Relaxed structures: ZnGeO3

The amount of Cr in ZnGeO3 was varied, by putting it in place of one Ge atom in cells of 40 and 20 atoms. In each cell the atoms and the lattice relaxed.

Cr substituting for Ge in ZnGeO3 (R-3), 12.5% Cr, spin-polarized, relaxed in PBE (VASP):
{"group": "R3", "cell": {"a": 10.091, "c": 14.057}, "sites": [["Cr", "3a", 0, 0, 0.8429], ["Ge", "3a", 0, 0, 0.1562], ["Ge", "9b", 0.0001, 0.4997, 0.1562], ["Ge", "9b", 0.1665, 0.833, 0.1772], ["O", "9b", 0.0073, 0.3195, 0.5763], ["O", "9b", 0.0076, 0.8199, 0.5763], ["O", "9b", 0.014, 0.855, 0.243], ["O", "9b", 0.021, 0.6739, 0.0906], ["O", "9b", 0.0223, 0.1745, 0.0902], ["O", "9b", 0.1527, 0.4779, 0.0904], ["O", "9b", 0.16, 0.0146, 0.7569], ["O", "9b", 0.1757, 0.1513, 0.9101], ["Zn", "3a", 0, 0, 0.3688], ["Zn", "3a", 0, 0, 0.6338], ["Zn", "9b", 0.0012, 0.5014, 0.6314], ["Zn", "9b", 0.1663, 0.3337, 0.7007]]}

Cr substituting for Ge in ZnGeO3 (R-3), 25% Cr, spin-polarized, relaxed in PBE (VASP):
20
Lattice="-5.0461 0 0 -2.5231 4.3701 0 0 -2.9134 -9.3559" pbc="T T T"
Zn -5.046 0 -8.861
O -0.994 -1.581 -8.091
O -3.18 -0.07 -8.091
O -5.919 1.651 -8.091
Cr -2.523 1.457 -7.156
Ge -2.523 -1.457 -6.87
O -4.169 -1.64 -5.948
O -1.859 0.061 -5.948
O -4.064 1.58 -5.948
Zn -5.046 0 -5.162
Zn -2.523 1.457 -4.208
O -3.513 -0.122 -3.412
O -5.707 1.389 -3.412
O -3.395 3.104 -3.412
Ge -5.046 2.913 -2.487
Ge -5.046 0 -2.189
O -1.65 -0.192 -1.265
O -4.388 1.525 -1.265
O -6.578 3.038 -1.265
Zn -2.523 1.457 -0.478
